Relaxed structures: NiAu3

In NiAu3, every Au atom was replaced by Zn or Ag. Each began in the structure of NiAu3, and the atoms and the lattice relaxed within its symmetry.

NiAu3 (I4/mmm), relaxed in LDA (Quantum ESPRESSO):
{"group": "I4/mmm", "cell": {"a": 3.916, "c": 7.804}, "sites": [["Au", "2b", 0, 0, 0.5], ["Au", "4d", 0, 0.5, 0.25], ["Ni", "2a", 0, 0, 0]]}

NiAu3 (I4/mmm), relaxed in TM (VASP):
{"group": "I4/mmm", "cell": {"a": 3.966, "c": 7.858}, "sites": [["Au", "2b", 0, 0, 0.5], ["Au", "4d", 0, 0.5, 0.25], ["Ni", "2a", 0, 0, 0]]}

NiAu3 (I4/mmm), relaxed in r2SCAN+rVV10 (our DFT code):
{"group": "I4/mmm", "cell": {"a": 3.982, "c": 7.844}, "sites": [["Au", "2b", 0, 0, 0.5], ["Au", "4d", 0, 0.5, 0.25], ["Ni", "2a", 0, 0, 0]]}

NiAu3 (I4/mmm), relaxed in HSE06 (our DFT code):
{"group": "I4/mmm", "cell": {"a": 3.997, "c": 7.926}, "sites": [["Au", "2b", 0, 0, 0.5], ["Au", "4d", 0, 0.5, 0.25], ["Ni", "2a", 0, 0, 0]]}

NiAu3 (I4/mmm), relaxed in HISS (our DFT code):
{"group": "I4/mmm", "cell": {"a": 3.99, "c": 7.913}, "sites": [["Au", "2b", 0, 0, 0.5], ["Au", "4d", 0, 0.5, 0.25], ["Ni", "2a", 0, 0, 0]]}

NiZn3 (I4/mmm), relaxed in r2SCAN+rVV10 (our DFT code):
{"group": "I4/mmm", "cell": {"a": 3.592, "c": 7.69}, "sites": [["Ni", "2a", 0, 0, 0], ["Zn", "2b", 0, 0, 0.5], ["Zn", "4d", 0, 0.5, 0.25]]}

NiZn3 (I4/mmm), relaxed in HSE06 (our DFT code):
{"group": "I4/mmm", "cell": {"a": 3.631, "c": 7.893}, "sites": [["Ni", "2a", 0, 0, 0], ["Zn", "2b", 0, 0, 0.5], ["Zn", "4d", 0, 0.5, 0.25]]}

NiZn3 (I4/mmm), relaxed in HISS (our DFT code):
{"group": "I4/mmm", "cell": {"a": 3.608, "c": 7.867}, "sites": [["Ni", "2a", 0, 0, 0], ["Zn", "2b", 0, 0, 0.5], ["Zn", "4d", 0, 0.5, 0.25]]}

NiZn3 (I4/mmm), relaxed in LDA (SIESTA):
{"group": "I4/mmm", "cell": {"a": 3.549, "c": 7.599}, "sites": [["Ni", "2a", 0, 0, 0], ["Zn", "2b", 0, 0, 0.5], ["Zn", "4d", 0, 0.5, 0.25]]}

NiAg3 (I4/mmm), relaxed in r2SCAN (our DFT code):
{"group": "I4/mmm", "cell": {"a": 3.982, "c": 7.814}, "sites": [["Ag", "2b", 0, 0, 0.5], ["Ag", "4d", 0, 0.5, 0.25], ["Ni", "2a", 0, 0, 0]]}

NiAg3 (I4/mmm), relaxed in LDA (Quantum ESPRESSO):
{"group": "I4/mmm", "cell": {"a": 3.89, "c": 7.678}, "sites": [["Ag", "2b", 0, 0, 0.5], ["Ag", "4d", 0, 0.5, 0.25], ["Ni", "2a", 0, 0, 0]]}

NiAg3 (I4/mmm), relaxed in TM (VASP):
{"group": "I4/mmm", "cell": {"a": 3.943, "c": 7.785}, "sites": [["Ag", "2b", 0, 0, 0.5], ["Ag", "4d", 0, 0.5, 0.25], ["Ni", "2a", 0, 0, 0]]}

NiAg3 (I4/mmm), relaxed in r2SCAN+rVV10 (our DFT code):
{"group": "I4/mmm", "cell": {"a": 3.959, "c": 7.777}, "sites": [["Ag", "2b", 0, 0, 0.5], ["Ag", "4d", 0, 0.5, 0.25], ["Ni", "2a", 0, 0, 0]]}

NiAg3 (I4/mmm), relaxed in HSE06 (our DFT code):
{"group": "I4/mmm", "cell": {"a": 4.019, "c": 7.832}, "sites": [["Ag", "2b", 0, 0, 0.5], ["Ag", "4d", 0, 0.5, 0.25], ["Ni", "2a", 0, 0, 0]]}

NiAg3 (I4/mmm), relaxed in HISS (our DFT code):
{"group": "I4/mmm", "cell": {"a": 4.02, "c": 7.817}, "sites": [["Ag", "2b", 0, 0, 0.5], ["Ag", "4d", 0, 0.5, 0.25], ["Ni", "2a", 0, 0, 0]]}

NiZn3 (I4/mmm), held on the lattice of NiAu3, spin-polarized, relaxed in r2SCAN+rVV10 (our DFT code):
{"group": "I4/mmm", "cell": {"a": 3.982, "c": 7.845}, "sites": [["Ni", "2a", 0, 0, 0], ["Zn", "2b", 0, 0, 0.5], ["Zn", "4d", 0, 0.5, 0.25]]}

NiZn3 (I4/mmm), held on the lattice of NiAu3, spin-polarized, relaxed in LDA (SIESTA):
{"group": "I4/mmm", "cell": {"a": 3.938, "c": 7.824}, "sites": [["Ni", "2a", 0, 0, 0], ["Zn", "2b", 0, 0, 0.5], ["Zn", "4d", 0, 0.5, 0.25]]}
